Monoclinic Sc2Zr2Fe2SiGe3 from first principles

This crystal was modelled from ScZrFeGe2 (C2/m) by replacing 25% of the Ge by Si in an ordered pattern.

The geometry is from r2SCAN (our DFT code, 500 eV cutoff) under symmetry constraints. Values from the hybrid HSE06 (our DFT code), PBEsol (our DFT code) and the machine-learned potential MACE-MPA-0 follow a separate relaxation.

Computing times, on virtual CPUs of a shared AMD EPYC server
Method | k-points | One run
r2SCAN (our DFT code) | 10×10×4 | 3.7 min on 1 CPU
r2SCAN (VASP) | 10×10×4 | not given
PBEsol (our DFT code) | 10×10×4 | 2.1 min on 1 CPU
MS0 (VASP) | 10×10×4 | not given
r2SCAN+rVV10 (our DFT code) | 10×10×4 | 92 s on 2 CPUs
HSE06 (our DFT code) | 10×10×4 | 2.1 min on 12 CPUs
HSE12s (our DFT code) | 10×10×4 | 2.5 min on 12 CPUs
MACE-MPA-0 | n/a | under 1 s on 1 CPU
One run is the wall time to compute the 10-atom cell from scratch, at fixed geometry with those k-points, plus any analysis of its bands, orbitals and charges, which differs between methods.

The properties listed below are for a state with no moment on Fe. HSE06 tends to make a metal's bands too wide and its moments too large, so a GGA is often nearer to measurement. The density of states is a broadened average over interpolated bands, and can be 20% or more from the value at the Fermi level itself.

The crystal is monoclinic (Cm). Its primitive cell in POSCAR format:
Sc2Zr2Fe2SiGe3
1.0
4.9818 -1.9743 -0.017
4.9818 1.9743 -0.017
-4.604 0 8.4311
Sc Fe Si Ge Zr
2 2 1 3 2
Direct
0.9982 0.9982 0.1685
0.9973 0.9973 0.8299
0.2775 0.2775 0.1231
0.7297 0.7297 0.8758
0.3466 0.3466 0.9294
0.6455 0.6455 0.069
0.4859 0.4859 0.6297
0.5162 0.5162 0.3716
0.187 0.187 0.6055
0.8162 0.8162 0.3975

At 0 K, MACE-MPA-0 finds no imaginary vibration in a supercell of 40 atoms. Its r2SCAN energy of mixing from ScZrFeGe2 and ScZrFeSi2 in the C2/m structure is −20 meV/atom.

Method | Formation energy (eV/atom) | Volume per atom (Å³) | Bulk modulus (GPa) | Density of states within 0.4 eV of E_F (states/eV per atom)
r2SCAN | −0.677 | 16.55 | n/a | 0.64
HSE06 | −0.542 | 16.45 | n/a | 0.44
PBEsol | −0.812 | 16.20 | n/a | 0.71
MACE-MPA-0 | −0.726 | 16.79 | 121 | n/a

It has no band gap in r2SCAN, and the states at the Fermi level are mainly Fe d and Zr d. It has none in HSE06 or HSE12s either.